Relaxed structures: MgCd3Zn2S6

In MgCd3Zn2S6, every Mg atom was replaced by Be or Ca. Each began in the structure of MgCd3Zn2S6, and the atoms and the lattice relaxed within its symmetry.

MgCd3Zn2S6 (P3m1), relaxed in PBEsol (VASP):
{"group": "P3m1", "cell": {"a": 3.978, "c": 19.711}, "sites": [["Cd", "1b", "1/3", "2/3", 0.1648], ["Cd", "1c", "2/3", "1/3", 0.3413], ["Cd", "1c", "2/3", "1/3", 0.6702], ["Mg", "1a", 0, 0, 0.9916], ["S", "1a", 0, 0, 0.1152], ["S", "1a", 0, 0, 0.6212], ["S", "1b", "1/3", "2/3", 0.2919], ["S", "1b", "1/3", "2/3", 0.9505], ["S", "1c", "2/3", "1/3", 0.469], ["S", "1c", "2/3", "1/3", 0.7979], ["Zn", "1a", 0, 0, 0.5036], ["Zn", "1b", "1/3", "2/3", 0.8328]]}
